Relaxed structures: SnZnTeSe

Sheets with different numbers of (0001) layers were taken from layered SnZnTeSe, stacked as in the bulk. Indices refer to the conventional cell of the ordered crystal (R3m). Each sheet stands free in vacuum, and its atoms and in-plane lattice relaxed.

SnZnTeSe (R3m), relaxed in rev-vdW-DF2 (VASP):
{"group": "R3m", "cell": {"a": 4.204, "c": 44.34}, "sites": [["Se", "3a", 0, 0, 0.2819], ["Se", "3a", 0, 0, 0.5407], ["Sn", "3a", 0, 0, 0.4255], ["Sn", "3a", 0, 0, 0.9996], ["Te", "3a", 0, 0, 0.131], ["Te", "3a", 0, 0, 0.7061], ["Zn", "3a", 0, 0, 0.192], ["Zn", "3a", 0, 0, 0.5972]]}

A sheet of SnZnTeSe (R3m), 2 layers, relaxed in rev-vdW-DF2 (VASP):
16
Lattice="4.1354 0 0 -2.0677 3.5814 0 0 0 40.4971" pbc="T T F"
Se 1.071 0.618 6.351
Zn -0.997 1.812 6.968
Se -0.997 1.812 9.659
Zn 1.071 0.618 10.181
Te 1.071 0.618 13.064
Sn -0.997 1.812 14.78
Te 1.071 3.006 17.287
Sn 1.071 0.618 19.051
Se -0.997 1.812 21.486
Zn 1.071 3.006 22.261
Se 1.071 3.006 24.814
Zn -0.997 1.812 25.491
Te -0.997 1.812 28.246
Sn 1.071 3.006 29.993
Te 1.071 0.618 32.646
Sn -0.997 1.812 34.406
